Relaxed structures: Bi2Sb2S3Te3

Shear strain was applied to Bi2Sb2S3Te3 between [1-100] and [0001]. The strain is the decrease of the right angle between them, in hundredths of a radian. Indices refer to the conventional cell of the ordered crystal (R-3m). Only the atoms relaxed in the strained cells.

Bi2Sb2S3Te3 (R-3m), relaxed in rVV10 (our DFT code):
{"group": "R-3m", "cell": {"a": 4.235, "c": 58.357}, "sites": [["Bi", "6c", 0, 0, 0.3023], ["S", "3a", 0, 0, 0], ["S", "6c", 0, 0, 0.3882], ["Sb", "6c", 0, 0, 0.2025], ["Te", "3b", 0, 0, 0.5], ["Te", "6c", 0, 0, 0.1004]]}

Bi2Sb2S3Te3 (R-3m), relaxed in HSE06+D3(BJ) (our DFT code):
{"group": "R-3m", "cell": {"a": 4.085, "c": 56.806}, "sites": [["Bi", "6c", 0, 0, 0.3022], ["S", "3a", 0, 0, 0], ["S", "6c", 0, 0, 0.3886], ["Sb", "6c", 0, 0, 0.202], ["Te", "3b", 0, 0, 0.5], ["Te", "6c", 0, 0, 0.1008]]}

Bi2Sb2S3Te3 (R-3m), relaxed in LDA (CP2K):
{"group": "R-3m", "cell": {"a": 4.129, "c": 56.167}, "sites": [["Bi", "6c", 0, 0, 0.3023], ["S", "3a", 0, 0, 0], ["S", "6c", 0, 0, 0.3893], ["Sb", "6c", 0, 0, 0.2028], ["Te", "3b", 0, 0, 0.5], ["Te", "6c", 0, 0, 0.0994]]}

Bi2Sb2S3Te3 (R-3m), +2.25% shear strain between [1-100] and [0001], relaxed in r2SCAN+D3(BJ) (our DFT code):
{"group": "C2/m", "cell": {"a": 7.181, "b": 4.146, "c": 19.714, "beta": 95.68}, "sites": [["Bi", "4i", 0.1935, 0.5, 0.0914], ["S", "2a", 0, 0, 0], ["S", "4i", 0.1203, 0.5, 0.8392], ["Sb", "4i", 0.1959, 0, 0.6038], ["Te", "2d", 0, 0.5, 0.5], ["Te", "4i", 0.1121, 0, 0.3073]]}

Bi2Sb2S3Te3 (R-3m), +2.25% shear strain between [1-100] and [0001], relaxed in rVV10 (our DFT code):
{"group": "C2/m", "cell": {"a": 7.336, "b": 4.235, "c": 19.551, "beta": 95.89}, "sites": [["Bi", "4i", 0.195, 0.5, 0.093], ["S", "2a", 0, 0, 0], ["S", "4i", 0.1179, 0.5, 0.8356], ["Sb", "4i", 0.198, 0, 0.6075], ["Te", "2d", 0, 0.5, 0.5], ["Te", "4i", 0.1088, 0, 0.3014]]}

Bi2Sb2S3Te3 (R-3m), +2.25% shear strain between [1-100] and [0001], relaxed in HSE06+D3(BJ) (our DFT code):
{"group": "C2/m", "cell": {"a": 7.075, "b": 4.084, "c": 19.035, "beta": 95.83}, "sites": [["Bi", "4i", 0.1951, 0.5, 0.0934], ["S", "2a", 0, 0, 0], ["S", "4i", 0.1175, 0.5, 0.8345], ["Sb", "4i", 0.1973, 0, 0.6059], ["Te", "2d", 0, 0.5, 0.5], ["Te", "4i", 0.1094, 0, 0.3026]]}

Bi2Sb2S3Te3 (R-3m), +2.25% shear strain between [1-100] and [0001], relaxed in LDA (CP2K):
{"group": "C2/m", "cell": {"a": 7.153, "b": 4.129, "c": 18.82, "beta": 95.99}, "sites": [["Bi", "4i", 0.1951, 0.5, 0.093], ["S", "2a", 0, 0, 0], ["S", "4i", 0.1164, 0.5, 0.8324], ["Sb", "4i", 0.1987, 0, 0.6082], ["Te", "2d", 0, 0.5, 0.5], ["Te", "4i", 0.1071, 0, 0.2984]]}

Bi2Sb2S3Te3 (R-3m), +4.5% shear strain between [1-100] and [0001], relaxed in r2SCAN+D3(BJ) (our DFT code):
{"group": "C2/m", "cell": {"a": 7.183, "b": 4.146, "c": 19.664, "beta": 94.41}, "sites": [["Bi", "4i", 0.1902, 0.5, 0.0912], ["S", "2a", 0, 0, 0], ["S", "4i", 0.1273, 0.5, 0.8395], ["Sb", "4i", 0.1907, 0, 0.6036], ["Te", "2d", 0, 0.5, 0.5], ["Te", "4i", 0.1216, 0, 0.3075]]}

Bi2Sb2S3Te3 (R-3m), +4.5% shear strain between [1-100] and [0001], relaxed in rVV10 (our DFT code):
{"group": "C2/m", "cell": {"a": 7.337, "b": 4.235, "c": 19.5, "beta": 94.62}, "sites": [["Bi", "4i", 0.1925, 0.5, 0.0928], ["S", "2a", 0, 0, 0], ["S", "4i", 0.1238, 0.5, 0.836], ["Sb", "4i", 0.1938, 0, 0.6072], ["Te", "2d", 0, 0.5, 0.5], ["Te", "4i", 0.117, 0, 0.3018]]}

Bi2Sb2S3Te3 (R-3m), +4.5% shear strain between [1-100] and [0001], relaxed in HSE06+D3(BJ) (our DFT code):
{"group": "C2/m", "cell": {"a": 7.076, "b": 4.084, "c": 18.986, "beta": 94.55}, "sites": [["Bi", "4i", 0.1925, 0.5, 0.0931], ["S", "2a", 0, 0, 0], ["S", "4i", 0.1234, 0.5, 0.8349], ["Sb", "4i", 0.1928, 0, 0.6056], ["Te", "2d", 0, 0.5, 0.5], ["Te", "4i", 0.1177, 0, 0.303]]}

Bi2Sb2S3Te3 (R-3m), +4.5% shear strain between [1-100] and [0001], relaxed in LDA (CP2K):
{"group": "C2/m", "cell": {"a": 7.154, "b": 4.129, "c": 18.77, "beta": 94.71}, "sites": [["Bi", "4i", 0.1926, 0.5, 0.0927], ["S", "2a", 0, 0, 0], ["S", "4i", 0.1221, 0.5, 0.8329], ["Sb", "4i", 0.1949, 0, 0.6078], ["Te", "2d", 0, 0.5, 0.5], ["Te", "4i", 0.1148, 0, 0.2989]]}

Bi2Sb2S3Te3 (R-3m), +6.75% shear strain between [1-100] and [0001], relaxed in r2SCAN+D3(BJ) (our DFT code):
{"group": "C2/m", "cell": {"a": 7.185, "b": 4.146, "c": 19.616, "beta": 93.13}, "sites": [["Bi", "4i", 0.1868, 0.5, 0.0908], ["S", "2a", 0, 0, 0], ["S", "4i", 0.1344, 0.5, 0.8401], ["Sb", "4i", 0.1857, 0, 0.6032], ["Te", "2d", 0, 0.5, 0.5], ["Te", "4i", 0.131, 0, 0.308]]}

Bi2Sb2S3Te3 (R-3m), +6.75% shear strain between [1-100] and [0001], relaxed in rVV10 (our DFT code):
{"group": "C2/m", "cell": {"a": 7.339, "b": 4.235, "c": 19.451, "beta": 93.34}, "sites": [["Bi", "4i", 0.1897, 0.5, 0.0924], ["S", "2a", 0, 0, 0], ["S", "4i", 0.13, 0.5, 0.8367], ["Sb", "4i", 0.1895, 0, 0.6067], ["Te", "2d", 0, 0.5, 0.5], ["Te", "4i", 0.1254, 0, 0.3024]]}

Bi2Sb2S3Te3 (R-3m), +6.75% shear strain between [1-100] and [0001], relaxed in HSE06+D3(BJ) (our DFT code):
{"group": "C2/m", "cell": {"a": 7.079, "b": 4.084, "c": 18.939, "beta": 93.27}, "sites": [["Bi", "4i", 0.1897, 0.5, 0.0927], ["S", "2a", 0, 0, 0], ["S", "4i", 0.1295, 0.5, 0.8356], ["Sb", "4i", 0.1883, 0, 0.6052], ["Te", "2d", 0, 0.5, 0.5], ["Te", "4i", 0.1262, 0, 0.3036]]}

Bi2Sb2S3Te3 (R-3m), +6.75% shear strain between [1-100] and [0001], relaxed in LDA (CP2K):
{"group": "C2/m", "cell": {"a": 7.156, "b": 4.129, "c": 18.723, "beta": 93.44}, "sites": [["Bi", "4i", 0.1898, 0.5, 0.0922], ["S", "2a", 0, 0, 0], ["S", "4i", 0.1282, 0.5, 0.8338], ["Sb", "4i", 0.1907, 0, 0.6073], ["Te", "2d", 0, 0.5, 0.5], ["Te", "4i", 0.1229, 0, 0.2997]]}
